Computed properties of NiPd3Ti4 (Cm)

NiPd3Ti4 was built from NiTi (P21/m) by replacing 75% of the Ni by Pd in an ordered pattern.

Method
Structure relaxed by PBEsol in the program VASP. Also run on that structure: r2SCAN (VASP).

Computing times, on virtual CPUs of a shared AMD EPYC server
Method | k-points | One run
PBEsol (VASP) | 9×9×9 | 3.2 min on 4 CPUs
r2SCAN (VASP) | 9×9×9 | 4.6 min on 8 CPUs
One run is the wall time to compute the 8-atom cell from scratch, at fixed geometry with those k-points, plus any analysis of its bands, orbitals and charges, which differs between methods.

The cell's proportions changed by 23% as it relaxed. The properties listed below are for a state with no moment on Ni. The density of states is a broadened average over interpolated bands, and can be 20% or more from the value at the Fermi level itself.

Structure
data_NiPd3Ti4
_symmetry_space_group_name_H-M 'Cm'
_symmetry_Int_Tables_number 8
_cell_length_a 5.457
_cell_length_b 8.919
_cell_length_c 5.371
_cell_angle_alpha 90
_cell_angle_beta 116.76
_cell_angle_gamma 90
loop_
_atom_site_label
_atom_site_fract_x
_atom_site_fract_y
_atom_site_fract_z
Ti1 0.2458 0.2448 0.3008
Ti2 0.5069 0 0.7068
Ti3 0.9974 0 0.6837
Pd1 0.2919 0.2533 0.8212
Pd2 0.4607 0 0.1829
Ni1 0.9594 0 0.1825

Properties
Property | PBEsol | r2SCAN
Formation energy (eV/atom) | −0.505 | n/a
Volume per atom (Å³) | 14.59 | n/a
Density of states within 0.4 eV of E_F (states/eV per atom) | 1.10 | 1.00

It has no band gap in PBEsol, and the states at the Fermi level are mainly Ti d.

Stability
The machine-learned potential MACE-MPA-0 relaxes the crystal into a higher symmetry, or very nearly so.